Relaxed structures: CoPd2Ni

In CoPd2Ni, a fraction x of the Ni atoms was replaced by Pt. Every composition used one cell of 16 atoms with 4 of these sites, and the atoms and the lattice relaxed.

CoPd2Ni (R3m), spin-polarized, relaxed in PBEsol (VASP):
{"group": "R3m", "cell": {"a": 2.636, "c": 25.298}, "sites": [["Co", "3a", 0, 0, 0.7545], ["Ni", "3a", 0, 0, 0.495], ["Pd", "3a", 0, 0, 0.005], ["Pd", "3a", 0, 0, 0.2455]]}

Co2Pd4NiPt (Pm), spin-polarized, relaxed in PBEsol (VASP):
{"group": "Pm", "cell": {"a": 4.61, "b": 2.678, "c": 8.728, "beta": 100.27}, "sites": [["Co", "1a", 0.7275, 0, 0.2537], ["Co", "1b", 0.2761, 0.5, 0.2579], ["Ni", "1a", 0.4962, 0, 0.4871], ["Pd", "1a", 0.0058, 0, 0.0191], ["Pd", "1a", 0.2488, 0, 0.7453], ["Pd", "1b", 0.5039, 0.5, 0.0116], ["Pd", "1b", 0.7463, 0.5, 0.744], ["Pt", "1b", 0.9955, 0.5, 0.4814]]}

CoPd2Pt (R3m), spin-polarized, relaxed in PBEsol (VASP):
{"group": "R3m", "cell": {"a": 2.703, "c": 26.193}, "sites": [["Co", "3a", 0, 0, 0.7496], ["Pd", "3a", 0, 0, 0.005], ["Pd", "3a", 0, 0, 0.2506], ["Pt", "3a", 0, 0, 0.4948]]}
